Relaxed structures: RhSb3

The amount of Pb in RhSb3 was varied, by putting it in place of one Sb atom in cells of 32 and 16 atoms. In each cell the atoms and the lattice relaxed.

RhSb3 (Im-3), relaxed in r2SCAN+rVV10:
{"group": "Im-3", "cell": {"a": 9.276}, "sites": [["Rh", "8c", 0.25, 0.25, 0.25], ["Sb", "24g", 0, 0.3397, 0.1543]]}

Pb substituting for Sb in RhSb3 (Im-3), 4.17% Pb, relaxed in r2SCAN:
32
Lattice="0.0098 9.3184 0 9.3152 0.0097 0 0 0 -9.3568" pbc="T T T"
Sb 0.019 3.169 -7.896
Sb 3.215 4.643 -7.863
Sb 6.115 4.662 -7.869
Sb 0.007 6.146 -7.906
Rh 7.009 2.338 -7.014
Rh 2.335 6.974 -7.015
Rh 6.99 6.997 -7.019
Rh 2.319 2.356 -6.949
Sb 1.456 0.005 -6.164
Sb 7.882 9.325 -6.166
Sb 4.662 1.495 -6.135
Sb 4.66 7.838 -6.131
Sb 1.441 3.242 -4.678
Sb 7.807 3.231 -4.678
Sb 1.484 6.124 -4.678
Sb 7.833 6.124 -4.678
Sb 1.456 0.005 -3.193
Sb 4.662 1.495 -3.222
Sb 4.66 7.838 -3.226
Sb 7.882 9.325 -3.191
Rh 2.319 2.356 -2.408
Rh 7.009 2.338 -2.343
Rh 2.335 6.974 -2.342
Rh 6.99 6.997 -2.338
Sb 0.019 3.169 -1.46
Sb 3.215 4.643 -1.494
Sb 6.115 4.662 -1.488
Sb 0.007 6.146 -1.451
Pb 3.155 1.451 0
Sb 6.201 1.452 0
Sb 3.167 7.828 0
Sb 6.143 7.882 0

Pb substituting for Sb in RhSb3 (Im-3), 4.17% Pb, relaxed in PBE:
32
Lattice="0.0042 9.3828 0 9.378 0.0042 0 0 0 -9.4257" pbc="T T T"
Sb 0.004 6.189 -7.957
Sb 0.015 3.191 -7.949
Sb 3.226 4.676 -7.923
Sb 6.16 4.69 -7.928
Rh 7.052 2.349 -7.066
Rh 2.348 7.022 -7.065
Rh 7.035 7.04 -7.07
Rh 2.332 2.373 -6.999
Sb 1.473 0.004 -6.208
Sb 4.69 1.504 -6.185
Sb 4.689 7.89 -6.182
Sb 7.923 9.385 -6.211
Sb 7.858 3.242 -4.713
Sb 1.45 3.259 -4.713
Sb 1.49 6.174 -4.713
Sb 7.881 6.168 -4.713
Sb 1.473 0.004 -3.217
Sb 4.69 1.504 -3.24
Sb 4.689 7.89 -3.244
Sb 7.923 9.385 -3.215
Rh 7.052 2.349 -2.36
Rh 2.332 2.373 -2.426
Rh 2.348 7.022 -2.361
Rh 7.035 7.04 -2.355
Sb 0.015 3.191 -1.477
Sb 3.226 4.676 -1.503
Sb 6.16 4.69 -1.498
Sb 0.004 6.189 -1.468
Pb 3.164 1.459 0
Sb 6.243 1.46 0
Sb 3.192 7.871 0
Sb 6.189 7.923 0

Pb substituting for Sb in RhSb3 (Im-3), 8.33% Pb, relaxed in r2SCAN:
16
Lattice="-4.6534 4.6418 4.6994 4.6534 -4.6418 4.6994 4.6771 4.6655 -4.6994" pbc="T T T"
Sb 3.243 4.643 -1.502
Pb 3.174 1.463 0
Sb 6.208 1.472 0
Sb 0.015 3.169 1.459
Sb 3.243 4.643 1.502
Sb 0.019 6.14 1.453
Rh -2.307 2.306 2.351
Rh 2.321 2.358 2.421
Sb 4.668 -1.473 3.24
Sb 1.451 0.002 3.209
Sb 4.672 1.499 3.246
Sb -1.518 3.166 4.699
Sb 1.433 3.246 4.699
Sb 1.451 0.002 6.19
Rh -2.307 2.306 7.048
Rh 2.321 2.358 6.978

Pb substituting for Sb in RhSb3 (Im-3), 8.33% Pb, relaxed in PBE:
16
Lattice="-4.6828 4.6747 4.735 4.6828 -4.6747 4.735 4.7099 4.7017 -4.735" pbc="T T T"
Sb 3.261 4.677 -1.515
Pb 3.19 1.472 0
Sb 6.26 1.494 0
Sb 0.016 3.194 1.477
Sb 3.261 4.677 1.515
Sb 0.022 6.187 1.47
Rh -2.322 2.322 2.368
Rh 2.337 2.378 2.442
Sb 1.467 0.003 3.233
Sb 4.699 -1.48 3.258
Sb 4.705 1.512 3.265
Sb -1.535 3.177 4.735
Sb 1.443 3.27 4.735
Sb 1.467 0.003 6.237
Rh 2.337 2.378 7.028
Rh -2.322 2.322 7.102

Pb substituting for Sb in RhSb3 (Im-3), 8.33% Pb, relaxed in r2SCAN+rVV10:
16
Lattice="-4.6345 4.6232 4.6805 4.6345 -4.6232 4.6805 4.6594 4.648 -4.6805" pbc="T T T"
Sb 3.232 4.625 -1.497
Pb 3.16 1.459 0
Sb 6.184 1.466 0
Sb 0.02 6.118 1.448
Sb 0.015 3.155 1.453
Sb 3.232 4.625 1.497
Rh -2.298 2.297 2.342
Rh 2.313 2.349 2.41
Sb 4.65 -1.468 3.227
Sb 1.445 0.002 3.194
Sb 4.654 1.494 3.233
Sb -1.515 3.156 4.68
Sb 1.428 3.233 4.68
Sb 1.445 0.002 6.167
Rh -2.298 2.297 7.019
Rh 2.313 2.349 6.951
